Relaxed structures: Sn2S3Te

One point defect at a time was put into Sn2S3Te: S vacancy (site 1 of 3); S vacancy (site 2 of 3); Sn vacancy (next to 3 S and 3 Te). The perfect cell has 24 atoms. Its lattice was held, and the atoms relaxed.

A neutral S vacancy (site 1 of 3) in Sn2S3Te (P3m1), 24-atom cell, relaxed in PBE+D3(BJ) (VASP):
23
Lattice="7.4911 0 0 -3.7455 6.4875 0 0 0 12.113" pbc="T T T"
S -1.876 5.363 0.101
S -0.011 2.04 0.234
S 3.75 2.04 0.234
S 1.869 4.98 0.196
Sn 0.155 6.324 1.407
Sn 3.583 6.324 1.407
Sn 5.615 3.182 1.649
Sn 1.869 2.987 2.241
S 5.615 0.993 3.053
S -0.181 4.539 3.13
S 3.92 4.539 3.13
S 0.02 2.25 5.777
S 3.719 2.25 5.777
S -1.876 5.526 5.838
S 1.869 5.455 5.792
Sn 5.615 1.155 7.195
Sn 1.869 1.168 7.292
Sn -0.002 4.409 7.267
Sn 3.74 4.409 7.267
Te -0.041 0.08 9.216
Te 3.78 0.08 9.216
Te -1.876 3.279 9.211
Te 1.869 3.309 9.234

A neutral S vacancy (site 2 of 3) in Sn2S3Te (P3m1), 24-atom cell, relaxed in PBE+D3(BJ) (VASP):
23
Lattice="7.4911 0 0 -3.7455 6.4875 0 0 0 12.113" pbc="T T T"
S -1.692 5.073 0.122
S 1.662 5.073 0.122
S 3.731 2.166 0.217
Sn -0.015 0.146 1.026
Sn -0.015 6.462 1.631
Sn 2.012 3.326 1.889
Sn 5.449 3.326 1.889
S 1.837 1.101 3.004
S 5.624 1.101 3.004
S 3.731 4.67 3.079
S -0.015 4.3 3.173
S -0.015 2.164 5.871
S 3.731 2.179 5.861
S -1.875 5.427 5.885
S 1.845 5.427 5.885
Sn 1.865 1.101 7.325
Sn 5.596 1.101 7.325
Sn -0.015 4.327 7.334
Sn 3.731 4.329 7.337
Te 3.731 0.002 9.295
Te 7.476 0.008 9.331
Te 1.843 3.225 9.3
Te 5.618 3.225 9.3

A neutral Sn vacancy (next to 3 S and 3 Te) in Sn2S3Te (P3m1), 24-atom cell, relaxed in PBE+D3(BJ) (VASP):
23
Lattice="7.4911 0 0 -3.7455 6.4875 0 0 0 12.113" pbc="T T T"
S -1.914 5.344 0.14
S 0.027 2.105 0.177
S 3.705 2.097 0.199
S 1.805 5.284 0.214
Sn 5.596 3.184 1.614
Sn 3.721 6.422 1.618
Sn 1.838 3.163 1.733
Sn -0.041 6.421 1.656
S 5.625 1.033 3.047
S 1.843 0.984 3.124
S -0.084 4.276 3.112
S 3.75 4.295 3.089
S 3.776 2.071 5.577
S 1.774 5.484 5.696
S 0.194 2.253 5.951
S -1.883 5.678 6.539
Sn 3.706 4.235 6.62
Sn 5.68 1.257 6.933
Sn 0.081 4.248 7.448
Te 3.733 0.16 9.147
Te 2.547 3.607 9.104
Te -1.641 3.059 9.435
Te 6.537 0.096 9.534
